Ba2La4S7O (R3m)

This crystal was derived from BaLa2O4 (Fd-3m) by replacing 87.5% of the O by S in an ordered pattern.

How was it computed?
We optimised the atoms and lattice with plane-wave r2SCAN in our DFT code, keeping the symmetry. We then ran the hybrid HSE06 (VASP) on the result. For comparison we relaxed it with PBEsol (our DFT code).

Computing times, on virtual CPUs of a shared AMD EPYC server
Method | k-points | One run
r2SCAN (our DFT code) | 5×5×5 | 2.3 min on 1 CPU
PBEsol (our DFT code) | 5×5×5 | 97 s on 1 CPU
r2SCAN+D4 (our DFT code) | 5×5×5 | 94 s on 1 CPU
HSE06 (VASP) | 3×3×3 | not given
One run is the wall time to compute the 14-atom cell from scratch, at fixed geometry with those k-points, plus any analysis of its bands, orbitals and charges, which differs between methods.

The formation energy's elemental references include the S8 molecule.

Where are the atoms?
The crystal is trigonal, R3m (No. 160, hexagonal axes), with a = 8.386 Å, c = 21.674 Å. Its sites are S 9b (0.3666, 0.1833, 0.2926), 9b (0.5121, 0.0242, 0.1220), 3a (0, 0, 0.0980); O 3a (0, 0, 0.6612); Ba 3a (0, 0, 0.2334), 3a (0, 0, 0.5290); La 9b (0.3519, 0.1759, 0.0374), 3a (0, 0, 0.8726).

What does the calculation predict?
Property | r2SCAN | HSE06 | PBEsol
Band gap (eV) | 2.90 | 3.45 | 2.41
Formation energy (eV/atom) | −2.542 | n/a | −2.243
Volume per atom (Å³) | 31.43 | n/a | 30.25
Mean static permittivity | 15.3 | n/a | 15.7
Harmonic-mean electron mass (m_e) | 0.714 | n/a | 0.680
Harmonic-mean hole mass (m_e) | 1.54 | n/a | 1.43
Long-wavelength refractive index | 2.13 | n/a | 2.26

In r2SCAN the gap is indirect; the valence edge is mainly S p; the conduction edge is mainly La d.

What is known of its stability?
At 0 K, r2SCAN finds no imaginary vibration at the zone centre, though PBEsol finds almost no stiffness against one strain. Its r2SCAN energy of mixing from BaLa2O4 and BaLa2S4 in the Fd-3m structure is +26 meV/atom.